Relaxed structures: TlIn3PAs3

In TlIn3PAs3, every Tl atom was replaced by Ga or Bi. Each began in the structure of TlIn3PAs3, and the atoms and the lattice relaxed within its symmetry.

GaIn3PAs3 (Amm2), relaxed in PBE (VASP):
{"group": "Amm2", "cell": {"a": 4.254, "b": 8.519, "c": 12.064}, "sites": [["As", "2a", 0, 0, 0.0092], ["As", "4e", 0.5, 0.2408, 0.2449], ["Ga", "2b", 0.5, 0, 0.1256], ["In", "2b", 0.5, 0, 0.6208], ["In", "4d", 0, 0.2459, 0.3772], ["P", "2a", 0, 0, 0.5002]]}

BiIn3PAs3 (Amm2), held on the lattice of TlIn3PAs3, relaxed in PBE (VASP):
{"group": "Amm2", "cell": {"a": 4.365, "b": 8.732, "c": 12.334}, "sites": [["As", "2a", 0, 0, 0.9841], ["As", "4e", 0.5, 0.2369, 0.7571], ["Bi", "2b", 0.5, 0, 0.1241], ["In", "2b", 0.5, 0, 0.6209], ["In", "4d", 0, 0.2384, 0.3769], ["P", "2a", 0, 0, 0.503]]}
